Crystal record: GeGa4Se7 (P-3m1)

GeGa4Se7 was derived from GeBi4Se7 (P-3m1) by replacing Bi by Ga.

Method
The geometry is from r2SCAN+rVV10 (VASP, 500 eV cutoff) under symmetry constraints. Single-point runs followed with TASK (VASP) and AM05 (Quantum ESPRESSO). Values from rev-vdW-DF2 (VASP) follow a separate relaxation.

Computing times, on virtual CPUs of a shared Intel Xeon server
Method | k-points | One run
r2SCAN+rVV10 (VASP) | 9×9×2 | not given
rev-vdW-DF2 (VASP) | 9×9×2 | not given
AM05 (Quantum ESPRESSO) | 9×9×2 | 6.5 min on 6 CPUs
r2SCAN+rVV10 (VASP, second run) | 9×9×2 | not given
TASK (VASP) | 9×9×2 | not given
One run is the wall time to compute the 12-atom cell from scratch, at fixed geometry with those k-points, plus any analysis of its bands, orbitals and charges, which differs between methods.

A machine-learned potential finds that this structure, once disturbed, distorts and gains at least 43 meV per atom. TASK is a meta-GGA for band gaps, whose exchange depends strongly on the kinetic energy density, with LDA correlation. The density of states is a broadened average over interpolated bands, and can be 20% or more from the value at the Fermi level itself.

Properties
Method | Formation energy (eV/atom) | Volume per atom (Å³) | Density of states within 0.4 eV of E_F (states/eV per atom)
r2SCAN+rVV10 | −0.471 | 21.81 | 0.17
rev-vdW-DF2 | −0.406 | 22.05 | 0.24
TASK | n/a | n/a | 0.12
AM05 | n/a | n/a | 0.23

It has no band gap in r2SCAN+rVV10.

Structure
{"space_group": "P-3m1 (No. 164)", "abc_angstrom": [3.74, 3.74, 21.6], "angles": [90, 90, 120], "sites": [["Ge", "1a", 0, 0, 0], ["Se", "1b", 0, 0, 0.5], ["Se", "2c", 0, 0, 0.2154], ["Se", "2d", 0.6667, 0.3333, 0.3612], ["Se", "2d", 0.6667, 0.3333, 0.0754], ["Ga", "2d", 0.3333, 0.6667, 0.1595], ["Ga", "2d", 0.3333, 0.6667, 0.4184]]}